Magnetic moments of EuFe6Ge4Si2 (Cmcm)

The starting structure is that of HoFe6Ge6 (Cmcm), with Ho replaced by Eu, and the Ge on one of its sites replaced by Si.

VASP relaxed the atoms and the lattice in PBE+U, with PBE PAW potentials (Si, Fe_pv, Ge_d, Eu), a 520 eV cutoff, Gaussian smearing of 0.1 eV, U = 6 eV on Eu f and 4×4×5 k-points along the computed cell's own vectors. The spins are collinear and spin–orbit coupling is left out, so no moment has an orbital part. An atom's moment is the part within a sphere round it, so the atoms' moments needn't add up to the cell's. In a test, such moments on V to Ni lay typically 0.2 to 0.4 μB from measured ordered moments.

Computing times, on virtual CPUs of a shared Intel Xeon server
Method | k-points | Work | Runs | Total CPU time
PBE+U (VASP) | 4×4×5 | 1 cell of 26 atoms, relaxed | 4 | 60 h
A total includes any relaxation, mostly from another method's geometry, and further runs for band edges, spin states, other properties or references, whose cells and meshes can differ.

The PBE+U formation energy is against the pure elements, each relaxed by the same method, and has no fitted corrections. In a test on known compounds, such values lay typically 0.05 eV per atom from measured enthalpies, and over 0.18 in one case of ten. It doesn't show whether the crystal is stable against other compounds.

The crystal is orthorhombic, Cmcm (No. 63), with a = 8.189 Å, b = 17.429 Å, c = 5.036 Å. These and the sites are of the conventional cell, and the computed one has 26 atoms.

Element | Site | Position | Spin moment in PBE+U (μB)
Si | 8g | 0.1495, 0.3758, 1/4 | −0.05
Fe | 8d | 1/4, 1/4, 0 | 1.64
Fe | 8e | 0.2539, 0, 0 | 1.63
Fe | 8g | 0.2533, 0.1250, 1/4 | 1.64
Ge | 4c | 0, 0.0418, 1/4 | −0.08
Ge | 4c | 0, 0.5404, 1/4 | −0.07
Ge | 4c | 0, 0.2146, 1/4 | −0.07
Ge | 4c | 0, 0.7031, 1/4 | −0.06
Eu | 4c | 0, 0.1274, 3/4 | −6.71

Net spin moment of the 26-atom cell: PBE+U gives 4.11 μB
Formation energy: PBE+U gives −0.211 eV/atom
Volume: PBE+U gives 13.82 Å³ per atom

In PBE+U the state given has antiparallel spins that don't cancel, and no gap or one of under 0.1 eV. Its spins started with sizes of 3 μB on Fe and 7 μB on Eu. The crystal was relaxed from a start with the spin of Eu opposed to those of the 3d metals. No other order was tried, so the true one is left open. The relaxation kept the symmetry of the atoms and their starting spins. Any distortions of under 0.02 Å were then averaged out.